Relaxed structures: Y2CuTe

Films of Y2CuTe were cut with (001), (010), (100) or (110) faces. Each has the bulk's composition, and bare surfaces. Indices refer to the conventional cell of the ordered crystal (Cmcm). The in-plane lattice was held at the bulk's, and all atoms relaxed.

Y2CuTe (Cmcm), relaxed in PBEsol:
{"group": "Cmcm", "cell": {"a": 4.027, "b": 22.468, "c": 4.33}, "sites": [["Cu", "4c", 0, 0.4673, 0.75], ["Te", "4c", 0, 0.1961, 0.75], ["Y", "4c", 0, 0.0588, 0.75], ["Y", "4c", 0, 0.3376, 0.75]]}

The (001) surface of Y2CuTe (Cmcm), 8.7 Å film, relaxed in r2SCAN:
16
Lattice="4.0974 0.0004 0 -2.0456 11.3817 0 0 0 19.4902" pbc="T T F"
Te 0.002 4.341 6.169
Y 0.002 7.451 6.648
Y 0 1.264 6.733
Cu 0.001 10.419 6.9
Y 2.05 3.868 8.48
Cu 2.049 0.84 8.624
Te 2.051 6.92 8.74
Y 2.05 9.913 8.852
Y 0.002 1.469 10.638
Te 0.001 4.462 10.75
Cu 0.003 10.542 10.866
Y 0.002 7.514 11.011
Cu 2.051 0.963 12.59
Y 2.049 3.931 12.842
Y 2.052 10.118 12.757
Te 2.05 7.041 13.321

The (001) surface of Y2CuTe (Cmcm), 8.7 Å film, relaxed in PBEsol:
16
Lattice="4.027 0.0002 0 -2.0108 11.2335 0 0 0 19.4902" pbc="T T F"
Te 0.002 4.302 6.189
Y 0 1.263 6.744
Y 0.002 7.344 6.676
Cu 0.001 10.299 6.868
Y 2.015 3.824 8.481
Cu 2.013 0.794 8.647
Te 2.015 6.824 8.764
Y 2.015 9.787 8.85
Y 0.001 1.447 10.64
Te 0.001 4.409 10.726
Cu 0.003 10.44 10.843
Y 0.001 7.41 11.009
Cu 2.015 0.935 12.622
Y 2.016 9.97 12.746
Y 2.015 3.89 12.814
Te 2.014 6.932 13.301

The (010) surface of Y2CuTe (Cmcm), 11.2 Å film, relaxed in r2SCAN:
8
Lattice="4.381 0 0 0 4.0974 0 0 0 21.8166" pbc="T T F"
Te 3.286 2.047 6.417
Y 1.095 4.095 7.35
Y 3.286 2.047 9.589
Cu 1.095 4.095 10.182
Cu 3.286 4.095 11.634
Y 1.095 2.047 12.227
Y 3.286 4.095 14.467
Te 1.095 2.047 15.399

The (010) surface of Y2CuTe (Cmcm), 11.2 Å film, relaxed in PBEsol:
8
Lattice="4.3296 0 0 0 4.027 0 0 0 21.8166" pbc="T T F"
Te 3.247 2.012 6.433
Y 1.082 4.025 7.359
Y 3.247 2.012 9.579
Cu 1.082 4.025 10.195
Cu 3.247 4.025 11.622
Y 1.082 2.011 12.238
Y 3.247 4.025 14.457
Te 1.082 2.011 15.383

The (100) surface of Y2CuTe (Cmcm), 8.1 Å film, relaxed in r2SCAN:
32
Lattice="22.7639 0 0 0 4.381 0 0 0 19.0425" pbc="T T F"
Te 6.659 1.095 5.954
Te 16.104 3.286 5.954
Y 9.805 1.095 6.362
Y 12.958 3.286 6.361
Y 3.668 1.095 6.799
Y 19.096 3.286 6.801
Cu 0.652 1.095 7.154
Cu 22.112 3.286 7.153
Cu 12.216 1.095 7.94
Cu 10.547 3.286 7.94
Y 15.381 1.095 8.117
Y 7.381 3.286 8.118
Te 18.419 1.095 8.706
Te 4.342 3.286 8.705
Y 21.405 1.095 9.154
Y 1.356 3.286 9.156
Y 10.024 1.095 9.886
Y 12.739 3.286 9.888
Te 7.038 1.095 10.337
Te 15.725 3.286 10.336
Y 4 1.095 10.925
Y 18.763 3.286 10.925
Cu 0.833 1.095 11.102
Cu 21.928 3.286 11.102
Cu 12.032 1.095 11.889
Cu 10.728 3.286 11.889
Y 15.048 1.095 12.241
Y 7.713 3.286 12.243
Y 21.186 1.095 12.681
Y 1.576 3.286 12.681
Te 18.04 1.095 13.088
Te 4.721 3.286 13.089

The (100) surface of Y2CuTe (Cmcm), 8.1 Å film, relaxed in PBEsol:
32
Lattice="22.4672 0 0 0 4.3296 0 0 0 19.0425" pbc="T T F"
Te 6.58 1.082 5.993
Te 15.886 3.247 5.993
Y 9.66 1.082 6.408
Y 12.805 3.247 6.408
Y 3.648 1.082 6.854
Y 18.818 3.247 6.855
Cu 0.652 1.082 7.189
Cu 21.814 3.247 7.189
Cu 12.031 1.082 7.981
Cu 10.435 3.247 7.981
Y 15.183 1.082 8.139
Y 7.282 3.247 8.139
Te 18.157 1.082 8.734
Te 4.308 3.247 8.734
Y 21.107 1.082 9.15
Y 1.358 3.247 9.151
Y 9.874 1.082 9.891
Y 12.592 3.247 9.892
Te 6.924 1.082 10.309
Te 15.542 3.247 10.308
Y 3.95 1.082 10.904
Y 18.516 3.247 10.904
Cu 0.797 1.082 11.062
Cu 21.668 3.247 11.062
Cu 11.885 1.082 11.853
Cu 10.579 3.247 11.853
Y 14.881 1.082 12.188
Y 7.584 3.247 12.189
Y 20.894 1.082 12.635
Y 1.571 3.247 12.635
Te 17.813 1.082 13.05
Te 4.652 3.247 13.05

The (110) surface of Y2CuTe (Cmcm), 7.9 Å film, relaxed in r2SCAN:
16
Lattice="4.381 0 0 0 11.5641 0 0 0 20.4597" pbc="T T F"
Te 1.095 4.22 6.641
Y 1.095 1.122 6.954
Y 1.095 7.277 7.591
Cu 1.095 10.265 8.376
Cu 3.286 0.439 8.522
Y 3.286 3.409 8.779
Te 3.286 6.438 9.452
Y 3.286 9.44 9.928
Y 1.095 0.688 10.532
Te 1.095 3.69 11.007
Y 1.095 6.719 11.681
Cu 1.095 9.689 11.937
Cu 3.286 11.427 12.084
Y 3.286 2.851 12.868
Y 3.286 9.006 13.506
Te 3.286 5.908 13.819

The (110) surface of Y2CuTe (Cmcm), 7.9 Å film, relaxed in PBEsol:
16
Lattice="4.3296 0 0 0 11.412 0 0 0 20.4597" pbc="T T F"
Te 1.082 4.202 6.683
Y 1.082 1.163 6.962
Y 1.082 7.174 7.654
Cu 1.082 10.161 8.383
Cu 3.247 0.355 8.493
Y 3.247 3.363 8.796
Te 3.247 6.339 9.487
Y 3.247 9.303 9.975
Y 1.082 0.692 10.485
Te 1.082 3.656 10.972
Y 1.082 6.632 11.663
Cu 1.082 9.64 11.967
Cu 3.247 11.246 12.076
Y 3.247 2.821 12.806
Y 3.247 8.832 13.498
Te 3.247 5.793 13.777
